Relaxed structures: La4GeAs2

In La4GeAs2, one Ge atom in 4 was replaced by In or Bi. All runs used one cell of 28 atoms, in which the atoms and the lattice relaxed.

La4GeAs2 (I-42d), relaxed in HISS:
{"group": "I-42d", "cell": {"a": 9.284, "c": 9.249}, "sites": [["As", "8d", 0.127, 0.75, 0.625], ["Ge", "4a", 0, 0, 0], ["La", "16e", 0.0631, 0.6814, 0.9409]]}

La4GeAs2 (I-42d), relaxed in HSE06:
{"group": "I-42d", "cell": {"a": 9.273, "c": 9.246}, "sites": [["As", "8d", 0.1268, 0.75, 0.625], ["Ge", "4a", 0, 0, 0], ["La", "16e", 0.0637, 0.6811, 0.9411]]}

In substituting for Ge in La4GeAs2 (I-42d), 1 in 4, relaxed in r2SCAN:
{"group": "P-4", "cell": {"a": 9.342, "c": 9.295}, "sites": [["As", "4h", 0.1281, 0.7516, 0.6253], ["As", "4h", 0.2557, 0.372, 0.8741], ["Ge", "1d", 0.5, 0.5, 0.5], ["Ge", "2g", 0, 0.5, 0.2521], ["In", "1a", 0, 0, 0], ["La", "4h", 0.0602, 0.6668, 0.9387], ["La", "4h", 0.0665, 0.8157, 0.3109], ["La", "4h", 0.1806, 0.4382, 0.5597], ["La", "4h", 0.3157, 0.4333, 0.1926]]}

In substituting for Ge in La4GeAs2 (I-42d), 1 in 4, relaxed in PBEsol:
{"group": "P-4", "cell": {"a": 9.161, "c": 9.183}, "sites": [["As", "4h", 0.1257, 0.751, 0.6271], ["As", "4h", 0.2546, 0.3715, 0.8744], ["Ge", "1d", 0.5, 0.5, 0.5], ["Ge", "2g", 0, 0.5, 0.2531], ["In", "1a", 0, 0, 0], ["La", "4h", 0.065, 0.6655, 0.9419], ["La", "4h", 0.0707, 0.8176, 0.3118], ["La", "4h", 0.1798, 0.4348, 0.5583], ["La", "4h", 0.3175, 0.4303, 0.194]]}

In substituting for Ge in La4GeAs2 (I-42d), 1 in 4, relaxed in HISS:
{"group": "P-4", "cell": {"a": 9.343, "c": 9.277}, "sites": [["As", "4h", 0.1292, 0.7515, 0.625], ["As", "4h", 0.255, 0.3717, 0.8739], ["Ge", "1d", 0.5, 0.5, 0.5], ["Ge", "2g", 0, 0.5, 0.2512], ["In", "1a", 0, 0, 0], ["La", "4h", 0.0594, 0.6677, 0.9372], ["La", "4h", 0.0648, 0.8151, 0.3118], ["La", "4h", 0.1811, 0.4392, 0.5606], ["La", "4h", 0.3154, 0.4351, 0.191]]}

In substituting for Ge in La4GeAs2 (I-42d), 1 in 4, relaxed in HSE06:
{"group": "P-4", "cell": {"a": 9.328, "c": 9.279}, "sites": [["As", "4h", 0.1283, 0.7514, 0.6255], ["As", "4h", 0.2549, 0.3716, 0.8738], ["Ge", "1d", 0.5, 0.5, 0.5], ["Ge", "2g", 0, 0.5, 0.2515], ["In", "1a", 0, 0, 0], ["La", "4h", 0.0603, 0.6673, 0.938], ["La", "4h", 0.0658, 0.8155, 0.3122], ["La", "4h", 0.1811, 0.4386, 0.5604], ["La", "4h", 0.3156, 0.4344, 0.1912]]}

Bi substituting for Ge in La4GeAs2 (I-42d), 1 in 4, relaxed in r2SCAN:
{"group": "P-4", "cell": {"a": 9.359, "c": 9.27}, "sites": [["As", "4h", 0.1307, 0.7534, 0.6276], ["As", "4h", 0.2533, 0.3708, 0.8766], ["Bi", "1a", 0, 0, 0], ["Ge", "1d", 0.5, 0.5, 0.5], ["Ge", "2g", 0, 0.5, 0.2535], ["La", "4h", 0.0648, 0.6638, 0.9389], ["La", "4h", 0.0672, 0.8151, 0.3138], ["La", "4h", 0.1797, 0.4401, 0.5614], ["La", "4h", 0.3153, 0.4356, 0.1945]]}

Bi substituting for Ge in La4GeAs2 (I-42d), 1 in 4, relaxed in PBEsol:
{"group": "P-4", "cell": {"a": 9.182, "c": 9.162}, "sites": [["As", "4h", 0.1279, 0.752, 0.6285], ["As", "4h", 0.2524, 0.3714, 0.8758], ["Bi", "1a", 0, 0, 0], ["Ge", "1d", 0.5, 0.5, 0.5], ["Ge", "2g", 0, 0.5, 0.2532], ["La", "4h", 0.0683, 0.6643, 0.9416], ["La", "4h", 0.0698, 0.8172, 0.3135], ["La", "4h", 0.179, 0.4362, 0.5588], ["La", "4h", 0.318, 0.4327, 0.1949]]}

Bi substituting for Ge in La4GeAs2 (I-42d), 1 in 4, relaxed in HISS:
{"group": "P-4", "cell": {"a": 9.362, "c": 9.229}, "sites": [["As", "4h", 0.1331, 0.7542, 0.6276], ["As", "4h", 0.2538, 0.3688, 0.877], ["Bi", "1a", 0, 0, 0], ["Ge", "1d", 0.5, 0.5, 0.5], ["Ge", "2g", 0, 0.5, 0.2539], ["La", "4h", 0.0621, 0.663, 0.9374], ["La", "4h", 0.0659, 0.8149, 0.3143], ["La", "4h", 0.1793, 0.4421, 0.5637], ["La", "4h", 0.3144, 0.4371, 0.1939]]}

Bi substituting for Ge in La4GeAs2 (I-42d), 1 in 4, relaxed in HSE06:
{"group": "P-4", "cell": {"a": 9.343, "c": 9.242}, "sites": [["As", "4h", 0.1314, 0.7534, 0.6281], ["As", "4h", 0.2531, 0.3701, 0.8767], ["Bi", "1a", 0, 0, 0], ["Ge", "1d", 0.5, 0.5, 0.5], ["Ge", "2g", 0, 0.5, 0.254], ["La", "4h", 0.0637, 0.6641, 0.9387], ["La", "4h", 0.0665, 0.8155, 0.3147], ["La", "4h", 0.18, 0.4407, 0.5627], ["La", "4h", 0.3149, 0.4365, 0.1936]]}
